Relaxed structures: MgO2

In MgO2, one Mg atom in 8 was replaced by Rh, Er or Re. All runs used one cell of 24 atoms, in which the atoms and the lattice relaxed.

MgO2 (Pa-3), relaxed in PBEsol (VASP):
{"group": "Pa-3", "cell": {"a": 4.836}, "sites": [["Mg", "4a", 0, 0, 0], ["O", "8c", 0.0889, 0.5889, 0.9111]]}

Rh substituting for Mg in MgO2 (Pa-3), 1 in 8, spin-polarized, relaxed in PBEsol (VASP):
{"group": "R-3", "cell": {"a": 6.851, "c": 16.867}, "sites": [["Mg", "3b", 0, 0, 0.5], ["Mg", "9d", 0, 0.5, 0.5], ["Mg", "9e", 0, 0.5, 0], ["O", "6c", 0, 0, 0.2059], ["O", "6c", 0, 0, 0.2942], ["O", "18f", 0.0385, 0.7701, 0.5675], ["O", "18f", 0.0509, 0.78, 0.0681], ["Rh", "3a", 0, 0, 0]]}

Rh substituting for Mg in MgO2 (Pa-3), 1 in 8, spin-polarized, relaxed in r2SCAN (VASP):
{"group": "R-3", "cell": {"a": 6.853, "c": 16.861}, "sites": [["Mg", "3b", 0, 0, 0.5], ["Mg", "9d", 0, 0.5, 0.5], ["Mg", "9e", 0, 0.5, 0], ["O", "6c", 0, 0, 0.2053], ["O", "6c", 0, 0, 0.2943], ["O", "18f", 0.0403, 0.7718, 0.5676], ["O", "18f", 0.0516, 0.7738, 0.0697], ["Rh", "3a", 0, 0, 0]]}

Re substituting for Mg in MgO2 (Pa-3), 1 in 8, spin-polarized, relaxed in r2SCAN (VASP) (doubtful):
24
Lattice="4.8734 0.022 4.8677 -0.0716 4.9732 4.9613 -4.9796 0.0597 4.9738" pbc="T T T"
Mg -2.478 0.036 2.506
Mg -0.04 2.473 2.477
O -0.695 0.685 3.172
O -3.283 0.657 4.434
O 1.999 0.546 4.505
O 0.299 3.016 4.484
O -0.533 2.151 5.382
O 0.37 4.42 6.587
O 1.92 2.044 6.912
O -2.962 2.047 6.996
Mg -0.081 2.565 7.418
Mg 2.275 4.905 7.417
O 2.811 2.892 7.76
O -2.112 2.941 7.872
O -0.772 0.447 8.144
O 0.549 3.285 9.128
Re -0.084 0.221 9.823
Mg 2.279 2.598 9.797
Mg -2.545 2.586 9.918
Mg -0.097 4.976 9.897
O 2.806 4.603 10.242
O -0.596 1.832 10.414
O -1.912 4.386 10.583
O 0.538 4.344 11.714
